Si5C4Sn (Cm)

The starting structure is that of Si (Fd-3m), with 1/10 of the Si replaced by Sn and 2/5 of the Si replaced by C in one ordered arrangement.

VASP relaxed the cell in PBEsol, with PBE PAW potentials (C, Si, Sn_d), a 520 eV cutoff, Gaussian smearing of 0.1 eV. A copy was also relaxed with the machine-learned potential PET-OMat-S.

Computing times, on virtual CPUs of a shared server
Method | k-points | One run
PBEsol (VASP) | 10×10×10 | 3.9 min on 4 CPUs
PET-OMat-S | n/a | under 1 s on 1 CPU
One run is the wall time to compute the 10-atom cell from scratch, at fixed geometry with those k-points, plus any analysis of its bands, orbitals and charges, which differs between methods.

The density of states is a broadened average over interpolated bands, and can be 20% or more from the value at the Fermi level itself. The formation energy's elemental references include diamond-cubic C.

Property | PBEsol | PET-OMat-S
Formation energy (eV/atom) | 0.507 | 0.547
Volume per atom (Å³) | 12.97 | 13.35
Bulk modulus (GPa) | n/a | 108
Density of states at E_F (states/eV per atom) | 0.20 | n/a

It has no band gap in PBEsol.

At 0 K, PET-OMat-S finds it unstable, with imaginary vibration in a supercell of 80 atoms (down to 61i cm⁻¹). In PBEsol it is unstable against its elements.

The crystal is monoclinic (Cm). Its primitive cell in fractional coordinates:
a, b, c = 2.938, 6.337, 7.434 Å; α, β, γ = 77.19°, 101.4°, 103.4°
C 0.1897 0.0019 0.3774
C 0.4181 0.7674 0.0687
C 0.761 0.0501 0.4719
C 0.8116 0.9435 0.6797
Si 0.0136 0.8127 0.2144
Si 0.8943 0.3864 0.4022
Si 0.2895 0.4502 0.1287
Si 0.3949 0.9582 0.8316
Si 0.6156 0.2957 0.9354
Sn 0.6119 0.5839 0.64